Relaxed structures: WPI

In WPI, every I atom was replaced by Cl or Br. Each began in the structure of WPI, and the atoms and the lattice relaxed within its symmetry.

WPBr (P-6m2), held on the lattice of WPI, relaxed in PBE+D3(BJ) (VASP):
{"group": "P-6m2", "cell": {"a": 3.332, "c": 12.19}, "sites": [["Br", "2i", "2/3", "1/3", 0.3478], ["P", "2g", 0, 0, 0.1242], ["W", "1b", 0, 0, 0.5], ["W", "1e", "2/3", "1/3", 0]]}
